Computed properties of Sc3HfSn2C2 (P3m1)

The starting structure is a calculated one from the Open Quantum Materials Database.

Method
Our DFT code relaxed the cell in r2SCAN, with our DFT code's soft PAW datasets, plane waves to 500 eV, Gaussian smearing of 0.1 eV. A copy was also relaxed with PBEsol (our DFT code) and the machine-learned potential PET-MAD-S 1.6.

Computing times, on virtual CPUs of a shared AMD EPYC server
Method | k-points | One run
r2SCAN (our DFT code) | 13×13×3 | 1.7 min on 1 CPU
r2SCAN (VASP) | 13×13×3 | not given
PBEsol (our DFT code) | 13×13×3 | 54 s on 1 CPU
r2SCAN+SOC (our DFT code) | 13×13×3 | 2.3 min on 2 CPUs
HSE06 (our DFT code) | 12×12×3 | 3.2 min on 8 CPUs
HISS (our DFT code) | 12×12×3 | 3.4 min on 8 CPUs
PET-MAD-S 1.6 | n/a | under 1 s on 1 CPU
One run is the wall time to compute the 8-atom cell from scratch, at fixed geometry with those k-points, plus any analysis of its bands, orbitals and charges, which differs between methods.

The formation energy's elemental references include diamond-cubic C. The density of states is a broadened average over interpolated bands, and can be 20% or more from the value at the Fermi level itself.

Properties
Property | Method and value
Formation energy (eV/atom) | r2SCAN gives −0.859, PBEsol gives −0.798, PET-MAD-S 1.6 gives −0.834
Volume per atom (Å³) | r2SCAN gives 17.97, PBEsol gives 17.52, PET-MAD-S 1.6 gives 17.88
Bulk modulus (GPa) | PBEsol gives 111, PET-MAD-S 1.6 gives 94
Density of states at E_F (states/eV per atom) | r2SCAN gives 0.32, PBEsol gives 0.34

It has no band gap in r2SCAN, and the states at the Fermi level are mainly Sc d. It has none in HSE06 or HISS either.

Stability
At 0 K, PBEsol finds no imaginary vibration at the zone centre.

Structure
The crystal is trigonal (P3m1). Its primitive cell in JSON:
{"lattice_angstrom": [[3.3627, 0.0, 0.0], [-1.6814, 2.9122, 0.0], [0.0, 0.0, 14.6786]], "species": ["C", "C", "Sc", "Sc", "Sc", "Sn", "Sn", "Hf"], "fractional": [[0.6667, 0.3333, 0.4193], [0.6667, 0.3333, 0.913], [0.0, 0.0, 0.9999], [0.0, 0.0, 0.3362], [0.3333, 0.6667, 0.5009], [0.0, 0.0, 0.6702], [0.3333, 0.6667, 0.167], [0.3333, 0.6667, 0.8342]]}